Relaxed structures: Hf2GeSiO8

One point defect at a time was put into Hf2GeSiO8: O vacancy (next to 1 Ge); Hf vacancy (site 1 of 2); Hf vacancy (site 2 of 2). The perfect cell has 24 atoms. Its lattice was held, and the atoms relaxed.

A neutral O vacancy (next to 1 Ge) in Hf2GeSiO8 (I-4), 24-atom cell, relaxed in PBE (VASP):
23
Lattice="2.5879 -5.7262 0 6.2838 0 0 0 0 6.8153" pbc="T T T"
Hf 4.415 -2.903 0.013
Si 6.257 -0.028 0.024
O 5.157 -4.941 0.167
O 2.546 -4.119 0.352
O 3.013 -1.697 1.305
O 0.436 -0.709 1.472
Ge 6.04 -5.582 1.746
Hf 1.344 -2.731 1.679
O 5.29 -3.073 1.976
O 2.948 -3.64 3.068
O 4.823 -5.607 3.246
Si 4.423 -2.865 3.391
Hf 0.086 -0.026 3.475
O 7.07 -2.098 3.596
O 4.552 -1.218 3.685
O 7.448 -4.622 4.633
O 4.95 -3.554 4.823
Ge 7.569 -2.9 5.106
Hf 3.113 -0.009 5.129
O 0.839 -0.207 5.422
O 2.833 -2.093 5.467
O 4.801 -0.76 6.498
O 6.645 -2.695 6.622

A neutral Hf vacancy (site 1 of 2) in Hf2GeSiO8 (I-4), 24-atom cell, spin-polarized, relaxed in PBE (VASP):
23
Lattice="2.5879 -5.7262 0 6.2838 0 0 0 0 6.8153" pbc="T T T"
Si 8.844 -5.708 0
O 5.11 -4.979 0.237
O 2.41 -4.083 0.258
O 0.51 -0.688 1.412
O 3.066 -1.726 1.51
Hf 1.322 -2.843 1.593
Ge 5.749 -5.708 1.706
O 7.293 -4.916 2.145
O 5.486 -3.138 2.174
O 3.002 -3.662 3.054
O 4.797 -5.632 3.258
Si 4.406 -2.844 3.408
Hf 0.012 -0.008 3.408
O 7.108 -2.052 3.558
O 4.574 -1.228 3.761
O 5.119 -3.707 4.641
O 7.483 -4.621 4.671
Ge 7.569 -2.888 5.11
Hf 3.135 -0.034 5.223
O 2.836 -2.083 5.305
O 0.837 -0.182 5.404
O 6.642 -2.606 6.578
O 4.713 -0.515 6.557

A neutral Hf vacancy (site 2 of 2) in Hf2GeSiO8 (I-4), 24-atom cell, spin-polarized, relaxed in PBE (VASP):
23
Lattice="2.5879 -5.7262 0 6.2838 0 0 0 0 6.8153" pbc="T T T"
Hf 4.43 -2.845 0.109
O 5.181 -4.96 0.195
O 3.174 -1.78 1.448
O 0.556 -0.515 1.359
Ge 3.154 -0.008 1.704
O 7.365 -5.022 1.959
O 5.134 -3.158 2.049
O 4.805 -5.542 3.213
Hf 6.265 -0.002 3.299
Si 4.427 -2.851 3.487
O 2.949 -3.588 3.571
O 4.487 -1.226 3.743
O 7.023 -1.96 3.872
O 7.362 -4.677 4.54
O 4.988 -3.555 4.919
Hf 5.713 -5.715 5.112
Ge 1.605 -3.064 5.112
O 0.858 -0.218 5.304
O 2.858 -1.92 5.683
O 6.526 -2.729 6.351
O 4.813 -0.721 6.48
Si 8.857 -5.723 6.736
O 2.636 -4.073 6.652
